Relaxed structures: Ge3N4

Biaxial strain was applied to Ge3N4 in the (111) plane. Positive strain is tensile. The atoms and the rest of the lattice relaxed, so that the only stress is the imposed one.

Ge3N4 (I-43d), -1.5% biaxial strain in the (111) plane, relaxed in PBEsol (VASP):
{"group": "R3c", "cell": {"a": 9.483, "c": 5.937}, "sites": [["Ge", "18b", 0.0439, 0.2097, 0.0836], ["N", "6a", 0, 0, 0.0451], ["N", "18b", 0.0155, 0.4834, 0.4847]]}

Ge3N4 (I-43d), -0.75% biaxial strain in the (111) plane, relaxed in PBEsol (VASP):
{"group": "R3c", "cell": {"a": 9.555, "c": 5.916}, "sites": [["Ge", "18b", 0.0428, 0.209, 0.0834], ["N", "6a", 0, 0, 0.0487], ["N", "18b", 0.0164, 0.483, 0.4837]]}

Ge3N4 (I-43d), +0.75% biaxial strain in the (111) plane, relaxed in PBEsol (VASP):
{"group": "R3c", "cell": {"a": 9.7, "c": 5.876}, "sites": [["Ge", "18b", 0.0406, 0.2077, 0.0833], ["N", "6a", 0, 0, 0.0549], ["N", "18b", 0.0182, 0.4823, 0.4818]]}

Ge3N4 (I-43d), +1.5% biaxial strain in the (111) plane, relaxed in PBEsol (VASP):
{"group": "R3c", "cell": {"a": 9.772, "c": 5.856}, "sites": [["Ge", "18b", 0.0398, 0.2071, 0.0832], ["N", "6a", 0, 0, 0.0577], ["N", "18b", 0.0189, 0.4819, 0.4808]]}

Ge3N4 (I-43d), +1.5% biaxial strain in the (111) plane, other dimensions held, relaxed in PBEsol (VASP):
{"group": "R3c", "cell": {"a": 9.772, "c": 5.896}, "sites": [["Ge", "18b", 0.0404, 0.2075, 0.0833], ["N", "6a", 0, 0, 0.0582], ["N", "18b", 0.0192, 0.4814, 0.4806]]}
